Crystal record: BiInF6 (P3)

This crystal was derived from BiInF6 (R-3) by rearranging the In and Bi atoms into a pattern of space group P3.

How was it computed?
The geometry is from r2SCAN (VASP, 520 eV cutoff) under symmetry constraints. Values from the hybrid HSE06 (VASP) and PBEsol (GPAW) follow a separate relaxation.

Computing times, on virtual CPUs of a shared AMD EPYC server
Method | k-points | One run
r2SCAN (VASP) | 5×5×2 | not given
r2SCAN (GPAW) | 5×5×2 | 49 min on 8 CPUs
PBEsol (GPAW) | 5×5×2 | 7.3 min on 8 CPUs
HSE06 (VASP) | 3×3×1 | not given
One run is the wall time to compute the 24-atom cell from scratch, at fixed geometry with those k-points, plus any analysis of its bands, orbitals and charges, which differs between methods. Semilocal runs correct the energies, forces and stresses of HSE06 (VASP) for a coarse k-mesh, and a single run's time leaves them out.

Spin-orbit coupling is left out of the properties listed below, though the crystal holds Bi. The HSE06 k-mesh is coarse, which can put its gap about 0.05 eV off.

What does the calculation predict?
Band gap (eV): r2SCAN gives 4.28, HSE06 gives 5.12, PBEsol gives 3.56
Formation energy (eV/atom): r2SCAN gives −2.661, HSE06 gives −2.553, PBEsol gives −2.428
Volume per atom (Å³): r2SCAN gives 16.47, HSE06 gives 19.18, PBEsol gives 17.82
Harmonic-mean electron mass (m_e): r2SCAN gives 0.856, PBEsol gives 0.799

In r2SCAN the gap is nearly direct in this ordered cell; the valence edge is mainly F p and Bi s; the conduction edge is mainly In s and F p.

What is known of its stability?
At 0 K, the machine-learned potential SevenNet-l3i5 finds no imaginary vibration at the zone centre.

Where are the atoms?
data_BiInF6
_symmetry_space_group_name_H-M 'P3'
_symmetry_Int_Tables_number 143
_cell_length_a 5.414
_cell_length_b 5.414
_cell_length_c 15.573
_cell_angle_alpha 90
_cell_angle_beta 90
_cell_angle_gamma 120
loop_
_atom_site_label
_atom_site_fract_x
_atom_site_fract_y
_atom_site_fract_z
F1 0.3279 0.3548 0.5811
F2 0.0002 0.632 0.9107
F3 0.3366 0.3135 0.2449
F4 0.0255 0.358 0.4212
F5 0.3476 0.0355 0.7548
F6 0.0317 0.3537 0.0672
In1 0.3333 0.6667 0.5013
In2 0.6667 0.3333 0.8347
Bi1 0 0 0.1535
In3 0.3333 0.6667 0.9867
Bi2 0.6667 0.3333 0.3376
Bi3 0 0 0.6663